Monoclinic In2Ga5Sb4As3 from first principles

In2Ga5Sb4As3 was built from In2Ga5P4As3 (Cm; itself made from GaP by substitution) by replacing P by Sb.

How was it computed?
Structure relaxed by r2SCAN in our DFT code. Relaxed separately: the hybrid HSE06 (our DFT code) and PBEsol (our DFT code).

Computing times, on virtual CPUs of a shared AMD EPYC server
Method | k-points | One run
r2SCAN (our DFT code) | 6×6×3 | 2.1 min on 2 CPUs
PBEsol (our DFT code) | 6×6×3 | 3.6 min on 1 CPU
MS0 (VASP) | 6×6×3 | not given
SCAN (VASP) | 6×6×3 | not given
HSE06 (our DFT code) | 6×6×3 | 80 s on 12 CPUs
HSEsol (our DFT code) | 4×4×2 | 72 s on 4 CPUs
One run is the wall time to compute the 14-atom cell from scratch, at fixed geometry with those k-points, plus any analysis of its bands, orbitals and charges, which differs between methods. Semilocal runs correct the energies, forces and stresses of HSEsol (our DFT code) for a coarse k-mesh, and a single run's time leaves them out.

Spin-orbit coupling is left out of the properties listed below, though the crystal holds Sb.

Where are the atoms?
The crystal is monoclinic, Cm (No. 8), with a = 18.664 Å, b = 4.285 Å, c = 10.497 Å, β = 112.1°. Its sites are Sb 2a (0.5772, 0, 0.4657), 2a (0.4229, 0, 0.0271), 2a (0.7107, 0, 0.9022), 2a (0.2881, 0, 0.6067); Ga 2a (0.2792, 0, 0.8519), 2a (0.5685, 0, 0.7121), 2a (0.8630, 0, 0.5759), 2a (0.1457, 0, 0.4167), 2a (0.7158, 0, 0.1612); As 2a (0.8498, 0, 0.3324), 2a (0.1495, 0, 0.1840), 2a (0.0015, 0, 0.7329); In 2a (0.0074, 0, 0.9901), 2a (0.4207, 0, 0.2912). In has 2 As at 2.64 to 2.67 and 2 Sb at 2.77 to 2.80 Å.

What does the calculation predict?
Band gap (eV): r2SCAN gives 0.14, HSE06 gives 0.44, PBEsol gives 0.00
Formation energy (eV/atom): r2SCAN gives −0.289, HSE06 gives −0.291, PBEsol gives −0.153
Volume per atom (Å³): r2SCAN gives 27.78, HSE06 gives 27.85, PBEsol gives 27.50
Harmonic-mean electron mass (m_e): HSE06 gives 0.031
Harmonic-mean hole mass (m_e): HSE06 gives 0.07

The r2SCAN gap is so narrow that the bands may be crossed or inverted.

What is known of its stability?
At 0 K, r2SCAN finds no imaginary vibration at the zone centre.